Relaxed structures: HfTaB4

In HfTaB4, every Ta atom was replaced by Ti, Zr or Mo. Each began in the structure of HfTaB4, and the atoms and the lattice relaxed within its symmetry.

HfTaB4 (Immm), relaxed in r2SCAN (our DFT code):
{"group": "Immm", "cell": {"a": 3.114, "b": 5.386, "c": 6.765}, "sites": [["B", "8l", 0, 0.3337, 0.2498], ["Hf", "2a", 0, 0, 0], ["Ta", "2c", 0, 0, 0.5]]}

HfTaB4 (Immm), relaxed in optB86b-vdW (VASP):
{"group": "Immm", "cell": {"a": 3.117, "b": 5.392, "c": 6.781}, "sites": [["B", "8l", 0, 0.3337, 0.2499], ["Hf", "2a", 0, 0, 0], ["Ta", "2c", 0, 0, 0.5]]}

HfTaB4 (Immm), relaxed in BEEF-vdW (VASP):
{"group": "Immm", "cell": {"a": 3.122, "b": 5.399, "c": 6.794}, "sites": [["B", "8l", 0, 0.3337, 0.2499], ["Hf", "2a", 0, 0, 0], ["Ta", "2c", 0, 0, 0.5]]}

HfTaB4 (Immm), relaxed in r2SCAN+D3(BJ)-ATM+SOC (our DFT code):
{"group": "Immm", "cell": {"a": 3.107, "b": 5.374, "c": 6.74}, "sites": [["B", "8l", 0, 0.3337, 0.2498], ["Hf", "2a", 0, 0, 0], ["Ta", "2c", 0, 0, 0.5]]}

HfTaB4 (Immm), relaxed in HSE06 (our DFT code):
{"group": "Immm", "cell": {"a": 3.114, "b": 5.383, "c": 6.748}, "sites": [["B", "8l", 0, 0.3337, 0.2498], ["Hf", "2a", 0, 0, 0], ["Ta", "2c", 0, 0, 0.5]]}

HfTaB4 (Immm), relaxed in rev-vdW-DF2 (CP2K):
{"group": "Immm", "cell": {"a": 3.112, "b": 5.384, "c": 6.765}, "sites": [["B", "8l", 0, 0.3337, 0.2498], ["Hf", "2a", 0, 0, 0], ["Ta", "2c", 0, 0, 0.5]]}

HfTiB4 (Immm), relaxed in r2SCAN (our DFT code):
{"group": "Immm", "cell": {"a": 3.085, "b": 5.339, "c": 6.741}, "sites": [["B", "8l", 0, 0.3335, 0.2482], ["Hf", "2a", 0, 0, 0], ["Ti", "2c", 0, 0, 0.5]]}

HfTiB4 (Immm), relaxed in PBEsol (our DFT code):
{"group": "Immm", "cell": {"a": 3.077, "b": 5.325, "c": 6.669}, "sites": [["B", "8l", 0, 0.3335, 0.248], ["Hf", "2a", 0, 0, 0], ["Ti", "2c", 0, 0, 0.5]]}

HfTiB4 (Immm), relaxed in optB86b-vdW (VASP):
{"group": "Immm", "cell": {"a": 3.087, "b": 5.342, "c": 6.737}, "sites": [["B", "8l", 0, 0.3335, 0.2481], ["Hf", "2a", 0, 0, 0], ["Ti", "2c", 0, 0, 0.5]]}

HfTiB4 (Immm), relaxed in BEEF-vdW (VASP):
{"group": "Immm", "cell": {"a": 3.091, "b": 5.348, "c": 6.751}, "sites": [["B", "8l", 0, 0.3335, 0.2481], ["Hf", "2a", 0, 0, 0], ["Ti", "2c", 0, 0, 0.5]]}

HfTiB4 (Immm), relaxed in r2SCAN+D3(BJ)-ATM+SOC (our DFT code):
{"group": "Immm", "cell": {"a": 3.078, "b": 5.326, "c": 6.714}, "sites": [["B", "8l", 0, 0.3335, 0.2482], ["Hf", "2a", 0, 0, 0], ["Ti", "2c", 0, 0, 0.5]]}

HfTiB4 (Immm), relaxed in HSE06 (our DFT code):
{"group": "Immm", "cell": {"a": 3.08, "b": 5.329, "c": 6.716}, "sites": [["B", "8l", 0, 0.3336, 0.248], ["Hf", "2a", 0, 0, 0], ["Ti", "2c", 0, 0, 0.5]]}

HfZrB4 (Immm), relaxed in r2SCAN (our DFT code):
{"group": "Immm", "cell": {"a": 3.151, "b": 5.46, "c": 7.032}, "sites": [["B", "8l", 0, 0.3333, 0.2506], ["Hf", "2a", 0, 0, 0], ["Zr", "2c", 0, 0, 0.5]]}

HfZrB4 (Immm), relaxed in PBEsol (our DFT code):
{"group": "Immm", "cell": {"a": 3.141, "b": 5.442, "c": 6.954}, "sites": [["B", "8l", 0, 0.3333, 0.2505], ["Hf", "2a", 0, 0, 0], ["Zr", "2c", 0, 0, 0.5]]}

HfZrB4 (Immm), relaxed in optB86b-vdW (VASP):
{"group": "Immm", "cell": {"a": 3.151, "b": 5.459, "c": 7.018}, "sites": [["B", "8l", 0, 0.3333, 0.2506], ["Hf", "2a", 0, 0, 0], ["Zr", "2c", 0, 0, 0.5]]}

HfZrB4 (Immm), relaxed in BEEF-vdW (VASP):
{"group": "Immm", "cell": {"a": 3.155, "b": 5.467, "c": 7.03}, "sites": [["B", "8l", 0, 0.3333, 0.2505], ["Hf", "2a", 0, 0, 0], ["Zr", "2c", 0, 0, 0.5]]}

HfZrB4 (Immm), relaxed in r2SCAN+D3(BJ)-ATM+SOC (our DFT code):
{"group": "Immm", "cell": {"a": 3.144, "b": 5.448, "c": 7.008}, "sites": [["B", "8l", 0, 0.3333, 0.2506], ["Hf", "2a", 0, 0, 0], ["Zr", "2c", 0, 0, 0.5]]}

HfZrB4 (Immm), relaxed in HSE06 (our DFT code):
{"group": "Immm", "cell": {"a": 3.147, "b": 5.451, "c": 7.002}, "sites": [["B", "8l", 0, 0.3334, 0.2504], ["Hf", "2a", 0, 0, 0], ["Zr", "2c", 0, 0, 0.5]]}

HfMoB4 (Immm), relaxed in PBEsol (our DFT code):
{"group": "Immm", "cell": {"a": 3.096, "b": 5.325, "c": 6.644}, "sites": [["B", "8l", 0, 0.334, 0.2503], ["Hf", "2a", 0, 0, 0], ["Mo", "2c", 0, 0, 0.5]]}

HfMoB4 (Immm), relaxed in optB86b-vdW (VASP):
{"group": "Immm", "cell": {"a": 3.105, "b": 5.335, "c": 6.729}, "sites": [["B", "8l", 0, 0.3341, 0.2504], ["Hf", "2a", 0, 0, 0], ["Mo", "2c", 0, 0, 0.5]]}

HfMoB4 (Immm), relaxed in BEEF-vdW (VASP):
{"group": "Immm", "cell": {"a": 3.109, "b": 5.342, "c": 6.749}, "sites": [["B", "8l", 0, 0.334, 0.2504], ["Hf", "2a", 0, 0, 0], ["Mo", "2c", 0, 0, 0.5]]}

HfMoB4 (Immm), relaxed in r2SCAN+D3(BJ)-ATM+SOC (our DFT code):
{"group": "Immm", "cell": {"a": 3.095, "b": 5.318, "c": 6.701}, "sites": [["B", "8l", 0, 0.3342, 0.2503], ["Hf", "2a", 0, 0, 0], ["Mo", "2c", 0, 0, 0.5]]}

HfMoB4 (Immm), relaxed in HSE06 (our DFT code):
{"group": "Immm", "cell": {"a": 3.096, "b": 5.314, "c": 6.704}, "sites": [["B", "8l", 0, 0.3343, 0.2501], ["Hf", "2a", 0, 0, 0], ["Mo", "2c", 0, 0, 0.5]]}

HfMoB4 (Immm), relaxed in rev-vdW-DF2 (CP2K):
{"group": "Immm", "cell": {"a": 3.102, "b": 5.329, "c": 6.722}, "sites": [["B", "8l", 0, 0.334, 0.2506], ["Hf", "2a", 0, 0, 0], ["Mo", "2c", 0, 0, 0.5]]}

HfZrB4 (Immm), held on the lattice of HfTaB4, relaxed in r2SCAN (our DFT code):
{"group": "Immm", "cell": {"a": 3.114, "b": 5.386, "c": 6.765}, "sites": [["B", "8l", 0, 0.3333, 0.2506], ["Hf", "2a", 0, 0, 0], ["Zr", "2c", 0, 0, 0.5]]}

HfZrB4 (Immm), held on the lattice of HfTaB4, relaxed in PBEsol (our DFT code):
{"group": "Immm", "cell": {"a": 3.108, "b": 5.378, "c": 6.705}, "sites": [["B", "8l", 0, 0.3333, 0.2506], ["Hf", "2a", 0, 0, 0], ["Zr", "2c", 0, 0, 0.5]]}

HfZrB4 (Immm), held on the lattice of HfTaB4, relaxed in optB86b-vdW (VASP):
{"group": "Immm", "cell": {"a": 3.117, "b": 5.392, "c": 6.781}, "sites": [["B", "8l", 0, 0.3333, 0.2506], ["Hf", "2a", 0, 0, 0], ["Zr", "2c", 0, 0, 0.5]]}

HfZrB4 (Immm), held on the lattice of HfTaB4, relaxed in BEEF-vdW (VASP):
{"group": "Immm", "cell": {"a": 3.122, "b": 5.399, "c": 6.794}, "sites": [["B", "8l", 0, 0.3333, 0.2506], ["Hf", "2a", 0, 0, 0], ["Zr", "2c", 0, 0, 0.5]]}

HfZrB4 (Immm), held on the lattice of HfTaB4, relaxed in r2SCAN+D3(BJ)-ATM+SOC (our DFT code):
{"group": "Immm", "cell": {"a": 3.107, "b": 5.374, "c": 6.74}, "sites": [["B", "8l", 0, "1/3", 0.2506], ["Hf", "2a", 0, 0, 0], ["Zr", "2c", 0, 0, 0.5]]}

HfZrB4 (Immm), held on the lattice of HfTaB4, relaxed in HSE06 (our DFT code):
{"group": "Immm", "cell": {"a": 3.114, "b": 5.383, "c": 6.748}, "sites": [["B", "8l", 0, 0.3334, 0.2504], ["Hf", "2a", 0, 0, 0], ["Zr", "2c", 0, 0, 0.5]]}
